Computed properties of In6PN4Sb (P3m1)

This crystal was derived from Ga6PAs4Sb (P3m1; itself made from GaAs by substitution) by replacing Ga by In, then replacing As by N.

r2SCAN: meta-GGA DFT (our DFT code), gave the structure
PBEsol: plane-wave DFT (our DFT code), relaxed for itself
PET-MAD-S 1.6: machine-learned potential, relaxed for itself

Computing times, on virtual CPUs of a shared AMD EPYC server
Method | k-points | One run
r2SCAN (our DFT code) | 10×10×2 | 95 s on 1 CPU
PBEsol (our DFT code) | 10×10×2 | 45 s on 1 CPU
MS1 (VASP) | 10×10×2 | not given
HSE06 (VASP) | 10×10×2 | not given
PET-MAD-S 1.6 | n/a | under 1 s on 1 CPU
One run is the wall time to compute the 12-atom cell from scratch, at fixed geometry with those k-points, plus any analysis of its bands, orbitals and charges, which differs between methods. HSE06 (VASP) takes its exact exchange from every second k-point along each axis.

An atom moved by 1.6 Å as the cell relaxed, so its bonds may not be those that it was built with. A machine-learned potential finds that this structure, once disturbed, distorts and gains at least 12 meV per atom. The formation energy's elemental references include orthorhombic P. The density of states is a broadened average over interpolated bands, and can be 20% or more from the value at the Fermi level itself.

Property | r2SCAN | PBEsol | PET-MAD-S 1.6
Formation energy (eV/atom) | 0.022 | 0.103 | 0.001
Volume per atom (Å³) | 19.95 | 19.38 | 19.80
Bulk modulus (GPa) | n/a | 64 | n/a
Density of states within 0.4 eV of E_F (states/eV per atom) | 0.14 | 0.16 | n/a
Shear modulus (GPa) | n/a | 12 | n/a

It has no band gap in r2SCAN. It has none in HSE06 either.

At 0 K, r2SCAN finds no imaginary vibration at the zone centre, though PET-MAD-S 1.6 finds almost no stiffness against one strain. In r2SCAN it is unstable against its elements.

Trigonal, P3m1 (No. 156), with a = 3.569 Å, c = 21.708 Å
P 1b (1/3, 2/3, 0.7318)
In 1b (1/3, 2/3, 0.3503), 1c (2/3, 1/3, 0.2196), 1b (1/3, 2/3, 0.6130), 1c (2/3, 1/3, 0.4812), 1b (1/3, 2/3, 0.0865), 1c (2/3, 1/3, 0.7975)
N 1b (1/3, 2/3, 0.1893), 1c (2/3, 1/3, 0.3201), 1b (1/3, 2/3, 0.4509), 1c (2/3, 1/3, 0.5819)
Sb 1c (2/3, 1/3, 0.9260)